Relaxed structures: HgZnO2

In HgZnO2, every Hg atom was replaced by Mg, Cu, Ge or Sn. Each began in the structure of HgZnO2, and the atoms and the lattice relaxed within its symmetry.

SnZnO2 (P3m1), held on the lattice of HgZnO2, relaxed in PBEsol:
{"group": "P3m1", "cell": {"a": 3.325, "c": 17.707}, "sites": [["O", "1a", 0, 0, 0.0889], ["O", "1a", 0, 0, 0.4861], ["O", "1a", 0, 0, 0.8229], ["O", "1b", "1/3", "2/3", 0.2799], ["O", "1b", "1/3", "2/3", 0.619], ["O", "1b", "1/3", "2/3", 0.9555], ["Sn", "1a", 0, 0, 0.349], ["Sn", "1a", 0, 0, 0.6826], ["Sn", "1b", "1/3", "2/3", 0.1509], ["Zn", "1a", 0, 0, 0.9755], ["Zn", "1b", "1/3", "2/3", 0.5071], ["Zn", "1b", "1/3", "2/3", 0.8433]]}
